Relaxed structures: CsPbI3

The amount of S in CsPbI3 was varied, by putting it in place of one I atom (4-fold site) in cells of 20 and 10 atoms. In each cell the atoms and the lattice relaxed.

S substituting for I (4-fold site) in CsPbI3 (I4/mcm), 8.33% S, relaxed in PBE (Quantum ESPRESSO):
{"group": "Amm2", "cell": {"a": 12.951, "b": 11.946, "c": 12.502}, "sites": [["Cs", "4c", 0.2213, 0, 0.5004], ["Cs", "4c", 0.2406, 0, 0.9778], ["I", "2a", 0, 0, 0.729], ["I", "2b", 0.5, 0, 0.1529], ["I", "2b", 0.5, 0, 0.8109], ["I", "4d", 0, 0.2022, 0.0108], ["I", "4e", 0.5, 0.177, 0.496], ["I", "8f", 0.2506, 0.244, 0.2516], ["Pb", "4d", 0, 0.2135, 0.2587], ["Pb", "4e", 0.5, 0.2429, 0.2498], ["S", "2a", 0, 0, 0.3136]]}

S substituting for I (4-fold site) in CsPbI3 (I4/mcm), 16.7% S, spin-polarized, relaxed in PBE (Quantum ESPRESSO):
10
Lattice="8.4913 0.4573 0 0.4573 8.4913 0 4.4743 4.4743 6.4531" pbc="T T T"
I 2.69 1.735 0
I 6.819 2.802 0
Pb 4.269 4.776 0
S 1.873 5.89 0
I 6.209 7.164 0
Pb 0.759 8.286 0
Cs 8.814 4.797 2.919
I 4.485 4.485 3.227
I 8.959 8.959 3.227
Cs 4.797 8.814 3.534
